Relaxed structures: Fe3Ga

One point defect at a time was put into Fe3Ga: Ga vacancy; Fe-on-Ga antisite. The perfect cell has 32 atoms. Its lattice was held, and the atoms relaxed.

A neutral Ga vacancy in Fe3Ga (Pm-3n), 32-atom cell, spin-polarized, relaxed in r2SCAN:
{"group": "Im-3", "cell": {"a": 9.239}, "sites": [["Fe", "24g", 0, 0.1246, 0.2418], ["Fe", "24g", 0, 0.3746, 0.2509], ["Ga", "6b", 0, 0, 0.5], ["Ga", "8c", 0.25, 0.25, 0.25]]}

A neutral Ga vacancy in Fe3Ga (Pm-3n), 32-atom cell, spin-polarized, relaxed in PBEsol:
{"group": "Im-3", "cell": {"a": 9.059}, "sites": [["Fe", "24g", 0, 0.1225, 0.2404], ["Fe", "24g", 0, 0.3745, 0.2504], ["Ga", "6b", 0, 0, 0.5], ["Ga", "8c", 0.25, 0.25, 0.25]]}

A neutral Ga vacancy in Fe3Ga (Pm-3n), 32-atom cell, spin-polarized, relaxed in r2SCAN+rVV10:
{"group": "Im-3", "cell": {"a": 9.204}, "sites": [["Fe", "24g", 0, 0.1245, 0.2419], ["Fe", "24g", 0, 0.3746, 0.2509], ["Ga", "6b", 0, 0, 0.5], ["Ga", "8c", 0.25, 0.25, 0.25]]}

A neutral Fe-on-Ga antisite in Fe3Ga (Pm-3n), 32-atom cell, spin-polarized, relaxed in r2SCAN:
{"group": "Im-3", "cell": {"a": 9.239}, "sites": [["Fe", "2a", 0, 0, 0], ["Fe", "24g", 0, 0.1236, 0.2478], ["Fe", "24g", 0, 0.3752, 0.2489], ["Ga", "6b", 0, 0, 0.5], ["Ga", "8c", 0.25, 0.25, 0.25]]}

A neutral Fe-on-Ga antisite in Fe3Ga (Pm-3n), 32-atom cell, spin-polarized, relaxed in PBEsol:
{"group": "Im-3", "cell": {"a": 9.059}, "sites": [["Fe", "2a", 0, 0, 0], ["Fe", "24g", 0, 0.1234, 0.2473], ["Fe", "24g", 0, 0.3742, 0.2485], ["Ga", "6b", 0, 0, 0.5], ["Ga", "8c", 0.25, 0.25, 0.25]]}

A neutral Fe-on-Ga antisite in Fe3Ga (Pm-3n), 32-atom cell, spin-polarized, relaxed in r2SCAN+rVV10:
{"group": "Im-3", "cell": {"a": 9.204}, "sites": [["Fe", "2a", 0, 0, 0], ["Fe", "24g", 0, 0.1236, 0.2479], ["Fe", "24g", 0, 0.3752, 0.2489], ["Ga", "6b", 0, 0, 0.5], ["Ga", "8c", 0.25, 0.25, 0.25]]}
